Relaxed structures: ZrPd5Ga

In ZrPd5Ga, every Pd atom was replaced by Cu, Zn or Ag. Each began in the structure of ZrPd5Ga, and the atoms and the lattice relaxed within its symmetry.

ZrPd5Ga (P4/mmm), relaxed in optB88-vdW (VASP):
{"group": "P4/mmm", "cell": {"a": 4.036, "c": 7.065}, "sites": [["Ga", "1d", 0.5, 0.5, 0.5], ["Pd", "1c", 0.5, 0.5, 0], ["Pd", "4i", 0, 0.5, 0.2816], ["Zr", "1a", 0, 0, 0]]}

ZrPd5Ga (P4/mmm), relaxed in SCAN+rVV10 (VASP):
{"group": "P4/mmm", "cell": {"a": 3.985, "c": 6.978}, "sites": [["Ga", "1d", 0.5, 0.5, 0.5], ["Pd", "1c", 0.5, 0.5, 0], ["Pd", "4i", 0, 0.5, 0.2828], ["Zr", "1a", 0, 0, 0]]}

ZrCu5Ga (P4/mmm), unstable to distortion according to a learned potential, relaxed in PBEsol (our DFT code):
{"group": "P4/mmm", "cell": {"a": 4.26, "c": 5.517}, "sites": [["Cu", "1c", 0.5, 0.5, 0], ["Cu", "4i", 0, 0.5, 0.279], ["Ga", "1d", 0.5, 0.5, 0.5], ["Zr", "1a", 0, 0, 0]]}

ZrCu5Ga (P4/mmm), unstable to distortion according to a learned potential, relaxed in r2SCAN+SOC (our DFT code):
{"group": "P4/mmm", "cell": {"a": 4.287, "c": 5.533}, "sites": [["Cu", "1c", 0.5, 0.5, 0], ["Cu", "4i", 0, 0.5, 0.2794], ["Ga", "1d", 0.5, 0.5, 0.5], ["Zr", "1a", 0, 0, 0]]}

ZrCu5Ga (P4/mmm), unstable to distortion according to a learned potential, relaxed in HSE06 (our DFT code) (doubtful: it relaxed to a cell whose proportions differ from the given one's by over 8%):
{"group": "P4/mmm", "cell": {"a": 4.446, "c": 5.277}, "sites": [["Cu", "1c", 0.5, 0.5, 0], ["Cu", "4i", 0, 0.5, 0.2709], ["Ga", "1d", 0.5, 0.5, 0.5], ["Zr", "1a", 0, 0, 0]]}

ZrZn5Ga (P4/mmm), relaxed in PBEsol (our DFT code):
{"group": "P4/mmm", "cell": {"a": 3.976, "c": 7.399}, "sites": [["Ga", "1d", 0.5, 0.5, 0.5], ["Zn", "1c", 0.5, 0.5, 0], ["Zn", "4i", 0, 0.5, 0.2752], ["Zr", "1a", 0, 0, 0]]}

ZrZn5Ga (P4/mmm), relaxed in r2SCAN+SOC (our DFT code):
{"group": "P4/mmm", "cell": {"a": 3.999, "c": 7.452}, "sites": [["Ga", "1d", 0.5, 0.5, 0.5], ["Zn", "1c", 0.5, 0.5, 0], ["Zn", "4i", 0, 0.5, 0.277], ["Zr", "1a", 0, 0, 0]]}

ZrZn5Ga (P4/mmm), relaxed in HSE06 (our DFT code):
{"group": "P4/mmm", "cell": {"a": 4.052, "c": 7.519}, "sites": [["Ga", "1d", 0.5, 0.5, 0.5], ["Zn", "1c", 0.5, 0.5, 0], ["Zn", "4i", 0, 0.5, 0.2749], ["Zr", "1a", 0, 0, 0]]}

ZrAg5Ga (P4/mmm), relaxed in PBEsol (our DFT code):
{"group": "P4/mmm", "cell": {"a": 4.284, "c": 7.021}, "sites": [["Ag", "1c", 0.5, 0.5, 0], ["Ag", "4i", 0, 0.5, 0.2846], ["Ga", "1d", 0.5, 0.5, 0.5], ["Zr", "1a", 0, 0, 0]]}

ZrAg5Ga (P4/mmm), relaxed in optB88-vdW (VASP):
{"group": "P4/mmm", "cell": {"a": 4.33, "c": 7.26}, "sites": [["Ag", "1c", 0.5, 0.5, 0], ["Ag", "4i", 0, 0.5, 0.2812], ["Ga", "1d", 0.5, 0.5, 0.5], ["Zr", "1a", 0, 0, 0]]}

ZrAg5Ga (P4/mmm), relaxed in SCAN+rVV10 (VASP):
{"group": "P4/mmm", "cell": {"a": 4.317, "c": 6.949}, "sites": [["Ag", "1c", 0.5, 0.5, 0], ["Ag", "4i", 0, 0.5, 0.2855], ["Ga", "1d", 0.5, 0.5, 0.5], ["Zr", "1a", 0, 0, 0]]}

ZrAg5Ga (P4/mmm), relaxed in r2SCAN+SOC (our DFT code):
{"group": "P4/mmm", "cell": {"a": 4.328, "c": 7.099}, "sites": [["Ag", "1c", 0.5, 0.5, 0], ["Ag", "4i", 0, 0.5, 0.2851], ["Ga", "1d", 0.5, 0.5, 0.5], ["Zr", "1a", 0, 0, 0]]}

ZrAg5Ga (P4/mmm), relaxed in HSE06 (our DFT code):
{"group": "P4/mmm", "cell": {"a": 4.369, "c": 7.116}, "sites": [["Ag", "1c", 0.5, 0.5, 0], ["Ag", "4i", 0, 0.5, 0.2847], ["Ga", "1d", 0.5, 0.5, 0.5], ["Zr", "1a", 0, 0, 0]]}

ZrAg5Ga (P4/mmm), held on the lattice of ZrPd5Ga, relaxed in r2SCAN (our DFT code):
{"group": "P4/mmm", "cell": {"a": 4.01, "c": 7.006}, "sites": [["Ag", "1c", 0.5, 0.5, 0], ["Ag", "4i", 0, 0.5, 0.2879], ["Ga", "1d", 0.5, 0.5, 0.5], ["Zr", "1a", 0, 0, 0]]}

ZrAg5Ga (P4/mmm), held on the lattice of ZrPd5Ga, relaxed in PBEsol (our DFT code):
{"group": "P4/mmm", "cell": {"a": 3.984, "c": 6.96}, "sites": [["Ag", "1c", 0.5, 0.5, 0], ["Ag", "4i", 0, 0.5, 0.2871], ["Ga", "1d", 0.5, 0.5, 0.5], ["Zr", "1a", 0, 0, 0]]}

ZrAg5Ga (P4/mmm), held on the lattice of ZrPd5Ga, relaxed in r2SCAN+SOC (our DFT code):
{"group": "P4/mmm", "cell": {"a": 4.01, "c": 7.005}, "sites": [["Ag", "1c", 0.5, 0.5, 0], ["Ag", "4i", 0, 0.5, 0.2879], ["Ga", "1d", 0.5, 0.5, 0.5], ["Zr", "1a", 0, 0, 0]]}

ZrAg5Ga (P4/mmm), held on the lattice of ZrPd5Ga, relaxed in HSE06 (our DFT code):
{"group": "P4/mmm", "cell": {"a": 4.015, "c": 6.975}, "sites": [["Ag", "1c", 0.5, 0.5, 0], ["Ag", "4i", 0, 0.5, 0.2883], ["Ga", "1d", 0.5, 0.5, 0.5], ["Zr", "1a", 0, 0, 0]]}
